Trigonal Mn2AsCl from first principles

The starting structure is that of CdS (P6_3mc), with S replaced by equal parts of As and Cl and Cd replaced by Mn in one ordered arrangement.

Method
GPAW relaxed the cell in PBEsol, with GPAW's PBE PAW data sets, plane waves to 550 eV, Gaussian smearing of 0.1 eV. That geometry also served for r2SCAN+rVV10 (VASP). A copy was also relaxed with the machine-learned potential MACE-MPA-0.

Computing times, on virtual CPUs of a shared server
Method | k-points | One run
PBEsol (GPAW) | 10×10×6 | 2.4 min on 6 CPUs
r2SCAN+rVV10 (VASP) | 10×10×6 | not given
MACE-MPA-0 | n/a | under 1 s on 1 CPU
One run is the wall time to compute the 4-atom cell from scratch, at fixed geometry with those k-points, plus any analysis of its bands, orbitals and charges, which differs between methods.

A machine-learned potential finds that this structure, once disturbed, distorts and gains at least 126 meV per atom. The density of states is a broadened average over interpolated bands, and can be 20% or more from the value at the Fermi level itself. The formation energy's elemental references include antiferromagnetic fcc Mn. The Fermi velocity is from interpolated bands, which at times puts it 10 to 20% too low. Bulk Mn2AsCl was computed with parallel spins. At its relaxed geometry under PBEsol, the lower of two antiparallel starts ends about 160 meV per magnetic atom lower, so the moment, gap and stability given are not the ground state's.

Properties
Property | PBEsol | MACE-MPA-0 | r2SCAN+rVV10
Formation energy (eV/atom) | 0.166 | −0.152 | n/a
Spin moment per atom (μB) | 2.26 | n/a | 2.38
Volume per atom (Å³) | 23.25 | 24.60 | n/a
Density of states at E_F (states/eV per atom) | 0.86 | n/a | 0.57
Mean Fermi velocity (10⁵ m/s) | 2.0 | n/a | 1.9

It has no band gap in PBEsol, and the states at the Fermi level are mainly Mn d.

Stability
At 0 K, MACE-MPA-0 finds it unstable, with imaginary vibration in a supercell of 32 atoms (down to 42i cm⁻¹). In PBEsol it is unstable against its elements.

Structure
The crystal is trigonal (P3m1). Its primitive cell in extended XYZ format, in Å:
4
Lattice="4.0658 0 0 -2.0329 3.5211 0 0 0 6.4974" pbc="T T T"
Cl 0 0 5.7
Mn 0 0 3.105
Mn 2.033 1.174 0.077
As 2.033 1.174 2.514